Orthorhombic Hf2Nb3SiCN3 from first principles

Hf2Nb3SiCN3 was modelled from Hf2Zr3C2N3 (Immm; itself made from ZrN by substitution) by replacing 50% of the C by Si in an ordered pattern, then replacing Zr by Nb.

PBEsol: plane-wave DFT (VASP), gave the structure
PET-MAD-S 1.6: machine-learned potential, relaxed for itself

Computing times, on virtual CPUs of a shared server
Method | k-points | One run
PBEsol (VASP) | 9×9×9 | 3.2 min on 4 CPUs
PET-MAD-S 1.6 | n/a | under 1 s on 1 CPU
One run is the wall time to compute the 10-atom cell from scratch, at fixed geometry with those k-points, plus any analysis of its bands, orbitals and charges, which differs between methods.

A machine-learned potential finds that this structure, once disturbed, distorts and gains at least 147 meV per atom. The density of states is a broadened average over interpolated bands, and can be 20% or more from the value at the Fermi level itself. The formation energy's elemental references include diamond-cubic C.

Orthorhombic, Imm2 (No. 44), with a = 3.175 Å, b = 4.613 Å, c = 16.678 Å
Si 2a (0, 0, 0.0971)
C 2a (0, 0, 0.8947)
N 2a (0, 0, 0.3056), 2a (0, 0, 0.7064), 2a (0, 0, 0.4962)
Nb 2b (0, 1/2, 0.0995), 2b (1/2, 0, 0.4015), 2b (0, 1/2, 0.4826)
Hf 2b (1/2, 0, 0.2152), 2b (0, 1/2, 0.3011)

At 0 K, PET-MAD-S 1.6 finds it unstable, with imaginary vibration at the zone centre (down to 41i cm⁻¹).

Formation energy (eV/atom): PBEsol gives −0.956, PET-MAD-S 1.6 gives −1.000
Volume per atom (Å³): PBEsol gives 12.21, PET-MAD-S 1.6 gives 12.59
Density of states at E_F (states/eV per atom): PBEsol gives 0.47

It has no band gap in PBEsol, and the states at the Fermi level are mainly Nb d.